Relaxed structures: BP

In BP, one B atom in 27 was replaced by Cr or Te. All runs used one cell of 54 atoms, in which the atoms and the lattice relaxed.

BP (F-43m), relaxed in HISS:
{"group": "F-43m", "cell": {"a": 4.509}, "sites": [["B", "4a", 0, 0, 0], ["P", "4d", 0.25, 0.25, 0.75]]}

Cr substituting for B in BP (F-43m), 1 in 27, spin-polarized, relaxed in r2SCAN:
{"group": "F-43m", "cell": {"a": 13.713}, "sites": [["B", "16e", 0.1665, 0.1665, 0.6665], ["B", "16e", 0.1666, 0.1666, 0.3334], ["B", "24f", 0, 0, 0.3334], ["B", "48h", 0.0002, 0.1684, 0.8316], ["Cr", "4a", 0, 0, 0], ["P", "4d", 0.25, 0.25, 0.75], ["P", "16e", 0.0833, 0.0833, 0.4167], ["P", "16e", 0.0924, 0.0924, 0.0924], ["P", "24g", 0.0829, 0.25, 0.25], ["P", "48h", 0.0832, 0.0832, 0.7499]]}

Cr substituting for B in BP (F-43m), 1 in 27, spin-polarized, relaxed in PBEsol (doubtful):
{"group": "F-43m", "cell": {"a": 13.642}, "sites": [["B", "16e", 0.1665, 0.1665, 0.6665], ["B", "16e", 0.1666, 0.1666, 0.3334], ["B", "24f", 0, 0, 0.3333], ["B", "48h", 0.0005, 0.1683, 0.8317], ["Cr", "4a", 0, 0, 0], ["P", "4d", 0.25, 0.25, 0.75], ["P", "16e", 0.0833, 0.0833, 0.4167], ["P", "16e", 0.0909, 0.0909, 0.0909], ["P", "24g", 0.0831, 0.25, 0.25], ["P", "48h", 0.0832, 0.0832, 0.7499]]}

Cr substituting for B in BP (F-43m), 1 in 27, spin-polarized, relaxed in r2SCAN+rVV10:
{"group": "F-43m", "cell": {"a": 13.694}, "sites": [["B", "16e", 0.1665, 0.1665, 0.6665], ["B", "16e", 0.1666, 0.1666, 0.3334], ["B", "24f", 0, 0, 0.3334], ["B", "48h", 0.0002, 0.1684, 0.8316], ["Cr", "4a", 0, 0, 0], ["P", "4d", 0.25, 0.25, 0.75], ["P", "16e", 0.0833, 0.0833, 0.4167], ["P", "16e", 0.0924, 0.0924, 0.0924], ["P", "24g", 0.0829, 0.25, 0.25], ["P", "48h", 0.0832, 0.0832, 0.7499]]}

Te substituting for B in BP (F-43m), 1 in 27, spin-polarized, relaxed in r2SCAN:
{"group": "F-43m", "cell": {"a": 13.763}, "sites": [["B", "16e", 0.1664, 0.1664, 0.3336], ["B", "16e", 0.1667, 0.1667, 0.6667], ["B", "24f", 0, 0, 0.3337], ["B", "48h", 0.0006, 0.1693, 0.8307], ["P", "4d", 0.25, 0.25, 0.75], ["P", "16e", 0.0833, 0.0833, 0.4167], ["P", "16e", 0.1025, 0.1025, 0.1025], ["P", "24g", 0.0833, 0.25, 0.25], ["P", "48h", 0.083, 0.083, 0.7498], ["Te", "4a", 0, 0, 0]]}

Te substituting for B in BP (F-43m), 1 in 27, spin-polarized, relaxed in PBEsol:
{"group": "F-43m", "cell": {"a": 13.706}, "sites": [["B", "16e", 0.1664, 0.1664, 0.3336], ["B", "16e", 0.1667, 0.1667, 0.6667], ["B", "24f", 0, 0, 0.3337], ["B", "48h", 0.001, 0.1692, 0.8308], ["P", "4d", 0.25, 0.25, 0.75], ["P", "16e", 0.0833, 0.0833, 0.4167], ["P", "16e", 0.1029, 0.1029, 0.1029], ["P", "24g", 0.0834, 0.25, 0.25], ["P", "48h", 0.083, 0.083, 0.7497], ["Te", "4a", 0, 0, 0]]}

Te substituting for B in BP (F-43m), 1 in 27, spin-polarized, relaxed in r2SCAN+rVV10:
{"group": "F-43m", "cell": {"a": 13.743}, "sites": [["B", "16e", 0.1664, 0.1664, 0.3336], ["B", "16e", 0.1667, 0.1667, 0.6667], ["B", "24f", 0, 0, 0.3337], ["B", "48h", 0.0007, 0.1693, 0.8307], ["P", "4d", 0.25, 0.25, 0.75], ["P", "16e", 0.0833, 0.0833, 0.4167], ["P", "16e", 0.1025, 0.1025, 0.1025], ["P", "24g", 0.0833, 0.25, 0.25], ["P", "48h", 0.083, 0.083, 0.7498], ["Te", "4a", 0, 0, 0]]}

Te substituting for B in BP (F-43m), 1 in 27, spin-polarized, relaxed in HISS:
{"group": "F-43m", "cell": {"a": 13.676}, "sites": [["B", "16e", 0.1664, 0.1664, 0.3336], ["B", "16e", 0.1667, 0.1667, 0.6667], ["B", "24f", 0, 0, 0.3337], ["B", "48h", 0.0007, 0.1692, 0.8308], ["P", "4d", 0.25, 0.25, 0.75], ["P", "16e", 0.0833, 0.0833, 0.4167], ["P", "16e", 0.1024, 0.1024, 0.1024], ["P", "24g", 0.0833, 0.25, 0.25], ["P", "48h", 0.0831, 0.0831, 0.7498], ["Te", "4a", 0, 0, 0]]}
